Relaxed structures: InPO4

In InPO4, every In atom was replaced by Al, Fe or Ga. Each began in the structure of InPO4, and the atoms and the lattice relaxed within its symmetry.

AlPO4 (Pnma), unstable to distortion according to a learned potential, relaxed in r2SCAN (VASP):
{"group": "Pnma", "cell": {"a": 8.388, "b": 6.133, "c": 4.59}, "sites": [["Al", "4a", 0, 0, 0], ["O", "4c", 0.1173, 0.25, 0.7869], ["O", "4c", 0.1365, 0.75, 0.9293], ["O", "8d", 0.1196, 0.0463, 0.316], ["P", "4c", 0.177, 0.25, 0.4667]]}

AlPO4 (Pnma), unstable to distortion according to a learned potential, relaxed in PBEsol (VASP):
{"group": "Pnma", "cell": {"a": 8.413, "b": 6.153, "c": 4.602}, "sites": [["Al", "4a", 0, 0, 0], ["O", "4c", 0.1171, 0.25, 0.7888], ["O", "4c", 0.1358, 0.75, 0.9283], ["O", "8d", 0.12, 0.0446, 0.3168], ["P", "4c", 0.177, 0.25, 0.467]]}

AlPO4 (Pnma), unstable to distortion according to a learned potential, relaxed in LDA (CP2K):
{"group": "Pnma", "cell": {"a": 8.342, "b": 6.078, "c": 4.553}, "sites": [["Al", "4a", 0, 0, 0], ["O", "4c", 0.1177, 0.25, 0.7918], ["O", "4c", 0.1351, 0.75, 0.9247], ["O", "8d", 0.1198, 0.0424, 0.3187], ["P", "4c", 0.177, 0.25, 0.4674]]}

FePO4 (Pnma), spin-polarized, not the ground state, relaxed in r2SCAN (VASP):
{"group": "Pnma", "cell": {"a": 8.657, "b": 6.471, "c": 4.719}, "sites": [["Fe", "4a", 0, 0, 0], ["O", "4c", 0.1207, 0.25, 0.7847], ["O", "4c", 0.1439, 0.75, 0.9401], ["O", "8d", 0.1199, 0.0551, 0.3269], ["P", "4c", 0.1765, 0.25, 0.473]]}

FePO4 (Pnma), spin-polarized, not the ground state, relaxed in PBEsol (VASP):
{"group": "Pnma", "cell": {"a": 8.669, "b": 6.43, "c": 4.737}, "sites": [["Fe", "4a", 0, 0, 0], ["O", "4c", 0.1212, 0.25, 0.7833], ["O", "4c", 0.1434, 0.75, 0.9355], ["O", "8d", 0.119, 0.0522, 0.3238], ["P", "4c", 0.1762, 0.25, 0.4711]]}

GaPO4 (Pnma), unstable to distortion according to a learned potential, relaxed in r2SCAN (VASP):
{"group": "Pnma", "cell": {"a": 8.542, "b": 6.356, "c": 4.663}, "sites": [["Ga", "4a", 0, 0, 0], ["O", "4c", 0.1191, 0.25, 0.7838], ["O", "4c", 0.1404, 0.75, 0.9341], ["O", "8d", 0.1217, 0.05, 0.3237], ["P", "4c", 0.1765, 0.25, 0.4683]]}

GaPO4 (Pnma), unstable to distortion according to a learned potential, relaxed in PBEsol (VASP):
{"group": "Pnma", "cell": {"a": 8.557, "b": 6.373, "c": 4.667}, "sites": [["Ga", "4a", 0, 0, 0], ["O", "4c", 0.119, 0.25, 0.785], ["O", "4c", 0.1397, 0.75, 0.9319], ["O", "8d", 0.1217, 0.0482, 0.3231], ["P", "4c", 0.1763, 0.25, 0.4675]]}

GaPO4 (Pnma), unstable to distortion according to a learned potential, relaxed in LDA (CP2K):
{"group": "Pnma", "cell": {"a": 8.5, "b": 6.303, "c": 4.621}, "sites": [["Ga", "4a", 0, 0, 0], ["O", "4c", 0.1199, 0.25, 0.7898], ["O", "4c", 0.1392, 0.75, 0.9299], ["O", "8d", 0.1219, 0.0463, 0.3273], ["P", "4c", 0.1765, 0.25, 0.4695]]}

GaPO4 (Pnma), held on the lattice of InPO4, relaxed in r2SCAN (VASP):
{"group": "Pnma", "cell": {"a": 8.926, "b": 6.927, "c": 4.826}, "sites": [["Ga", "4a", 0, 0, 0], ["O", "4c", 0.1064, 0.25, 0.7496], ["O", "4c", 0.1513, 0.75, 0.9447], ["O", "8d", 0.1192, 0.067, 0.2977], ["P", "4c", 0.1718, 0.25, 0.4509]]}

GaPO4 (Pnma), held on the lattice of InPO4, relaxed in PBEsol (VASP):
{"group": "Pnma", "cell": {"a": 8.938, "b": 6.926, "c": 4.835}, "sites": [["Ga", "4a", 0, 0, 0], ["O", "4c", 0.1055, 0.25, 0.7509], ["O", "4c", 0.151, 0.75, 0.9437], ["O", "8d", 0.1188, 0.0651, 0.2974], ["P", "4c", 0.1713, 0.25, 0.4506]]}

GaPO4 (Pnma), held on the lattice of InPO4, relaxed in LDA (CP2K):
{"group": "Pnma", "cell": {"a": 8.879, "b": 6.87, "c": 4.771}, "sites": [["Ga", "4a", 0, 0, 0], ["O", "4c", 0.1062, 0.25, 0.7584], ["O", "4c", 0.1496, 0.75, 0.9453], ["O", "8d", 0.1194, 0.0638, 0.3029], ["P", "4c", 0.1721, 0.25, 0.4547]]}
